Relaxed structures: MnBi2Te4

A uniaxial stress strained MnBi2Te4 along [11-20]. Positive strain is tensile. The atoms and the rest of the lattice relaxed, so that the only stress is the imposed one.

MnBi2Te4 (R-3m), -1.5% uniaxial strain along [11-20], spin-polarized, relaxed in PBE+D3(BJ) (VASP):
{"group": "C2/m", "cell": {"a": 7.441, "b": 4.216, "c": 13.731, "beta": 99.95}, "sites": [["Bi", "4i", 0.077, 0.5, 0.7304], ["Mn", "2a", 0, 0, 0], ["Te", "4i", 0.1338, 0, 0.4015], ["Te", "4i", 0.2027, 0.5, 0.111]]}

MnBi2Te4 (R-3m), -3% uniaxial strain along [11-20], spin-polarized, relaxed in PBE+D3(BJ) (VASP):
{"group": "C2/m", "cell": {"a": 7.468, "b": 4.152, "c": 13.791, "beta": 99.49}, "sites": [["Bi", "4i", 0.0769, 0.5, 0.7304], ["Mn", "2a", 0, 0, 0], ["Te", "4i", 0.1339, 0, 0.4016], ["Te", "4i", 0.202, 0.5, 0.111]]}

MnBi2Te4 (R-3m), -4.5% uniaxial strain along [11-20], spin-polarized, relaxed in PBE+D3(BJ) (VASP):
{"group": "C2/m", "cell": {"a": 7.494, "b": 4.087, "c": 13.853, "beta": 99.0}, "sites": [["Bi", "4i", 0.0767, 0.5, 0.7306], ["Mn", "2a", 0, 0, 0], ["Te", "4i", 0.1341, 0, 0.4015], ["Te", "4i", 0.2014, 0.5, 0.1109]]}

MnBi2Te4 (R-3m), -4.5% uniaxial strain along [11-20], other dimensions held, spin-polarized, relaxed in PBE+D3(BJ) (VASP):
{"group": "C2/m", "cell": {"a": 7.413, "b": 4.087, "c": 13.672, "beta": 100.41}, "sites": [["Bi", "4i", 0.0733, 0.5, 0.7291], ["Mn", "2a", 0, 0, 0], ["Te", "4i", 0.1406, 0, 0.4054], ["Te", "4i", 0.2015, 0.5, 0.1116]]}
